Relaxed structures: Sn2WMo2S10

Sheets with different numbers of (001) layers were taken from layered Sn2WMo2S10, stacked as in the bulk. Indices refer to the conventional cell of the ordered crystal (Cm). Each sheet stands free in vacuum, and its atoms and in-plane lattice relaxed.

Sn2WMo2S10 (Cm), relaxed in rVV10 (our DFT code):
{"group": "Cm", "cell": {"a": 5.8, "b": 18.041, "c": 6.368, "beta": 108.43}, "sites": [["Mo", "4b", 0.2885, 0.0881, 0.9974], ["S", "2a", 0.0242, 0, 0.7422], ["S", "2a", 0.2034, 0, 0.2542], ["S", "4b", 0.0334, 0.4104, 0.7432], ["S", "4b", 0.0642, 0.1798, 0.7342], ["S", "4b", 0.2118, 0.4105, 0.2555], ["S", "4b", 0.2559, 0.1799, 0.2646], ["Sn", "4b", 0.3042, 0.3009, 0.0027], ["W", "2a", 0.2866, 0.5, 0.9984]]}

Sn2WMo2S10 (Cm), relaxed in r2SCAN+D3(BJ) (our DFT code):
{"group": "Cm", "cell": {"a": 5.671, "b": 17.397, "c": 6.413, "beta": 108.13}, "sites": [["Mo", "4b", 0.2906, 0.0884, 0.9987], ["S", "2a", 0.0293, 0, 0.7444], ["S", "2a", 0.2087, 0, 0.2533], ["S", "4b", 0.0353, 0.4083, 0.7479], ["S", "4b", 0.0614, 0.1857, 0.7419], ["S", "4b", 0.2125, 0.4084, 0.2507], ["S", "4b", 0.248, 0.1857, 0.2569], ["Sn", "4b", 0.3, 0.3012, 0.0007], ["W", "2a", 0.2964, 0.5, 0.9988]]}

Sn2WMo2S10 (Cm), relaxed in r2SCAN+D3(BJ)-ATM (our DFT code):
{"group": "Cm", "cell": {"a": 5.678, "b": 17.419, "c": 6.468, "beta": 108.04}, "sites": [["Mo", "4b", 0.2906, 0.0884, 0.9987], ["S", "2a", 0.0299, 0, 0.7469], ["S", "2a", 0.208, 0, 0.2509], ["S", "4b", 0.0359, 0.4084, 0.7501], ["S", "4b", 0.0622, 0.1855, 0.7442], ["S", "4b", 0.212, 0.4084, 0.2485], ["S", "4b", 0.247, 0.1855, 0.2546], ["Sn", "4b", 0.3001, 0.3012, 0.0005], ["W", "2a", 0.2963, 0.5, 0.999]]}

A sheet of Sn2WMo2S10 (Cm), 1 layer, relaxed in HSE06+D3 (VASP):
15
Lattice="5.6238 0 0 -2.8119 8.598 0 0 0 16.204" pbc="T T F"
S 4.949 0 6.544
S -0.866 3.201 6.542
S 1.946 5.397 6.542
S 2.118 1.586 6.573
S -0.694 7.012 6.573
W 1.116 0 8.102
Mo 3.986 1.511 8.102
Sn 1.124 3.411 8.102
Sn -1.688 5.187 8.102
Mo 1.174 7.087 8.102
S 2.118 1.586 9.632
S -0.694 7.012 9.632
S 4.949 0 9.661
S -0.866 3.201 9.663
S 1.946 5.397 9.663

A sheet of Sn2WMo2S10 (Cm), 1 layer, relaxed in rVV10 (our DFT code):
15
Lattice="5.7901 0 0 -2.8951 8.9792 0 0 0 16.204" pbc="T T F"
S 2.183 1.617 6.548
S -0.924 3.229 6.499
S 1.971 5.75 6.499
S -0.712 7.362 6.548
S 5.128 0 6.555
W 1.231 0 8.102
Mo 4.112 1.585 8.102
Sn 1.137 3.574 8.103
Sn 4.032 5.406 8.103
Mo 1.217 7.395 8.102
S 5.128 0 9.649
S 2.183 1.617 9.657
S -0.924 3.229 9.706
S 1.971 5.75 9.706
S -0.713 7.362 9.657

A sheet of Sn2WMo2S10 (Cm), 1 layer, relaxed in r2SCAN+D3(BJ) (our DFT code):
15
Lattice="5.6739 0 0 -2.8369 8.6873 0 0 0 16.204" pbc="T T F"
S -0.877 3.225 6.531
S 1.96 5.463 6.531
S 4.997 0 6.551
S 2.133 1.597 6.566
S -0.704 7.09 6.566
W 1.151 0 8.102
Mo 4.021 1.537 8.102
Sn 1.134 3.452 8.102
Sn -1.703 5.235 8.102
Mo 1.184 7.15 8.102
S 2.133 1.597 9.639
S -0.704 7.09 9.639
S 4.997 0 9.654
S -0.877 3.225 9.674
S 1.96 5.463 9.674

A sheet of Sn2WMo2S10 (Cm), 2 layers, relaxed in HSE06+D3 (VASP):
30
Lattice="5.6224 0 0 -2.8112 8.6005 0 0 0 22.2444" pbc="T T F"
S -0.856 3.195 6.441
S 1.955 5.405 6.441
S 4.96 0 6.456
S 2.131 1.583 6.48
S -0.68 7.018 6.48
W 1.131 0 8.012
Mo 3.999 1.512 8.016
Sn 1.141 3.414 7.994
Sn -1.67 5.186 7.994
Mo 1.188 7.089 8.016
S 2.129 1.588 9.536
S -0.683 7.013 9.536
S 4.963 0 9.57
S -0.842 3.208 9.561
S 1.969 5.393 9.561
S 2.981 0 12.677
S 0.146 1.587 12.71
S 2.782 3.209 12.683
S -0.029 5.392 12.683
S 2.957 7.014 12.71
W 4.772 0 14.237
Mo 2.017 1.512 14.232
Sn -0.843 3.413 14.244
Sn 1.968 5.187 14.244
Mo -0.794 7.089 14.232
S 2.979 0 15.792
S 0.152 1.584 15.767
S 2.793 3.196 15.803
S -0.018 5.404 15.803
S 2.963 7.017 15.767

A sheet of Sn2WMo2S10 (Cm), 2 layers, relaxed in rVV10 (our DFT code):
30
Lattice="5.7942 0 0 -2.8971 8.9931 0 0 0 22.2444" pbc="T T F"
S 2.199 1.61 6.548
S -0.927 3.219 6.484
S 1.971 5.774 6.484
S -0.698 7.384 6.548
S 5.138 0 6.567
W 1.242 0 8.108
Mo 4.127 1.586 8.125
Sn 1.151 3.583 8.052
Sn 4.049 5.41 8.052
Mo 1.23 7.407 8.125
S 2.191 1.622 9.649
S -0.706 7.371 9.649
S 5.147 0 9.661
S -0.896 3.249 9.691
S 2.001 5.744 9.691
S 3.105 0 12.589
S 0.155 1.62 12.595
S 2.835 3.252 12.555
S -0.062 5.741 12.555
S 3.052 7.373 12.595
W 5.001 0 14.143
Mo 2.091 1.586 14.13
Mo -0.806 7.407 14.13
Sn -0.884 3.582 14.176
Sn 2.013 5.411 14.176
S 3.105 0 15.685
S 0.167 1.61 15.7
S 3.064 7.383 15.7
S 2.847 3.222 15.759
S -0.05 5.771 15.759

A sheet of Sn2WMo2S10 (Cm), 2 layers, relaxed in r2SCAN+D3(BJ) (our DFT code):
30
Lattice="5.6727 0 0 -2.8363 8.6928 0 0 0 22.2444" pbc="T T F"
S 5.005 0 6.531
S 2.146 1.593 6.539
S -0.87 3.217 6.494
S 1.966 5.475 6.494
S -0.69 7.1 6.539
W 1.163 0 8.08
Mo 4.033 1.537 8.087
Sn 1.149 3.457 8.051
Sn -1.688 5.236 8.051
Mo 1.196 7.156 8.087
S 5.009 0 9.633
S 2.141 1.598 9.609
S -0.853 3.235 9.636
S 1.983 5.458 9.636
S -0.696 7.094 9.609
S 3.014 0 12.615
S 0.145 1.598 12.637
S 2.802 3.236 12.609
S -0.035 5.457 12.609
S 2.981 7.095 12.637
W 4.842 0 14.17
Mo 2.037 1.538 14.163
Sn -0.85 3.455 14.185
Sn 1.987 5.237 14.185
Mo -0.799 7.155 14.163
S 3.012 0 15.718
S 0.154 1.594 15.707
S 2.816 3.219 15.749
S -0.02 5.474 15.749
S 2.99 7.099 15.707

A sheet of Sn2WMo2S10 (Cm), 2 layers, relaxed in r2SCAN+D3(BJ)-ATM (our DFT code):
30
Lattice="5.6755 0 0 -2.8378 8.7005 0 0 0 22.2444" pbc="T T F"
S 5.016 0 6.503
S 2.154 1.592 6.511
S -0.863 3.218 6.466
S 1.974 5.483 6.466
S -0.684 7.109 6.511
Sn 1.157 3.459 8.023
Sn -1.681 5.241 8.023
W 1.171 0 8.052
Mo 4.042 1.539 8.057
Mo 1.204 7.161 8.057
S 5.018 0 9.603
S 2.148 1.6 9.58
S -0.847 3.235 9.607
S 1.991 5.465 9.607
S -0.69 7.101 9.58
S 3.008 0 12.645
S 2.798 3.236 12.638
S -0.039 5.465 12.638
S 0.138 1.599 12.666
S 2.976 7.102 12.666
W 4.838 0 14.197
Mo 2.031 1.539 14.192
Sn -0.857 3.458 14.214
Sn 1.981 5.242 14.214
Mo -0.807 7.161 14.192
S 3.007 0 15.745
S 0.146 1.593 15.736
S 2.984 7.107 15.736
S 2.809 3.22 15.778
S -0.028 5.481 15.778
